Relaxed structures: HfPt3Se8

One point defect at a time was put into HfPt3Se8: Se vacancy (site 4 of 4); Pt vacancy (site 2 of 2). The perfect cell has 36 atoms. Its lattice was held, and the atoms relaxed.

HfPt3Se8 (P-3m1), relaxed in r2SCAN+D3(BJ) (VASP):
{"group": "P-3m1", "cell": {"a": 3.725, "c": 22.145}, "sites": [["Hf", "1b", 0, 0, 0.5], ["Pt", "1a", 0, 0, 0], ["Pt", "2c", 0, 0, 0.2358], ["Se", "2d", "1/3", "2/3", 0.1775], ["Se", "2d", "1/3", "2/3", 0.4293], ["Se", "2d", "1/3", "2/3", 0.7052], ["Se", "2d", "1/3", "2/3", 0.9414]]}

HfPt3Se8 (P-3m1), relaxed in rev-vdW-DF2 (VASP):
{"group": "P-3m1", "cell": {"a": 3.759, "c": 21.507}, "sites": [["Hf", "1b", 0, 0, 0.5], ["Pt", "1a", 0, 0, 0], ["Pt", "2c", 0, 0, 0.2342], ["Se", "2d", "1/3", "2/3", 0.0607], ["Se", "2d", "1/3", "2/3", 0.2952], ["Se", "2d", "1/3", "2/3", 0.5733], ["Se", "2d", "1/3", "2/3", 0.826]]}

A neutral Se vacancy (site 4 of 4) in HfPt3Se8 (P-3m1), 36-atom cell, relaxed in r2SCAN+D3(BJ) (VASP):
{"group": "P31m", "cell": {"a": 6.452, "c": 22.145}, "sites": [["Hf", "3c", 0, 0.6665, 0.4966], ["Pt", "3c", 0, 0.6661, 0.0041], ["Pt", "3c", 0, 0.6666, 0.7637], ["Pt", "3c", 0, 0.6701, 0.2342], ["Se", "1a", 0, 0, 0.0642], ["Se", "1a", 0, 0, 0.5674], ["Se", "1a", 0, 0, 0.8224], ["Se", "2b", "1/3", "2/3", 0.0623], ["Se", "2b", "1/3", "2/3", 0.2934], ["Se", "2b", "1/3", "2/3", 0.5674], ["Se", "2b", "1/3", "2/3", 0.8222], ["Se", "3c", 0, 0.3241, 0.1786], ["Se", "3c", 0, 0.3327, 0.426], ["Se", "3c", 0, 0.3328, 0.9454], ["Se", "3c", 0, 0.3334, 0.7047]]}

A neutral Se vacancy (site 4 of 4) in HfPt3Se8 (P-3m1), 36-atom cell, relaxed in rev-vdW-DF2 (VASP):
{"group": "P31m", "cell": {"a": 6.51, "c": 21.507}, "sites": [["Hf", "3c", 0, 0.6664, 0.4978], ["Pt", "3c", 0, 0.6657, 0.0019], ["Pt", "3c", 0, 0.6664, 0.7661], ["Pt", "3c", 0, 0.6703, 0.2331], ["Se", "1a", 0, 0, 0.0649], ["Se", "1a", 0, 0, 0.5713], ["Se", "1a", 0, 0, 0.8267], ["Se", "2b", "1/3", "2/3", 0.0621], ["Se", "2b", "1/3", "2/3", 0.2939], ["Se", "2b", "1/3", "2/3", 0.5712], ["Se", "2b", "1/3", "2/3", 0.8263], ["Se", "3c", 0, 0.323, 0.1752], ["Se", "3c", 0, 0.332, 0.9413], ["Se", "3c", 0, 0.3328, 0.4246], ["Se", "3c", 0, 0.3333, 0.705]]}

A neutral Pt vacancy (site 2 of 2) in HfPt3Se8 (P-3m1), 36-atom cell, relaxed in r2SCAN+D3(BJ) (VASP):
{"group": "P-31m", "cell": {"a": 6.452, "c": 22.145}, "sites": [["Hf", "1b", 0, 0, 0.5], ["Hf", "2d", "1/3", "2/3", 0.5], ["Pt", "2c", "1/3", "2/3", 0], ["Pt", "2e", 0, 0, 0.2233], ["Pt", "4h", "1/3", "2/3", 0.2229], ["Se", "6k", 0, 0.3333, 0.5709], ["Se", "6k", 0, 0.3335, 0.2821], ["Se", "6k", 0, 0.3353, 0.8358], ["Se", "6k", 0, 0.343, 0.0592]]}

A neutral Pt vacancy (site 2 of 2) in HfPt3Se8 (P-3m1), 36-atom cell, relaxed in rev-vdW-DF2 (VASP):
{"group": "P-31m", "cell": {"a": 6.51, "c": 21.507}, "sites": [["Hf", "1b", 0, 0, 0.5], ["Hf", "2d", "1/3", "2/3", 0.5], ["Pt", "2c", "1/3", "2/3", 0], ["Pt", "2e", 0, 0, 0.2273], ["Pt", "4h", "1/3", "2/3", 0.227], ["Se", "6k", 0, 0.3331, 0.2878], ["Se", "6k", 0, 0.3333, 0.5734], ["Se", "6k", 0, 0.3361, 0.834], ["Se", "6k", 0, 0.3401, 0.0609]]}
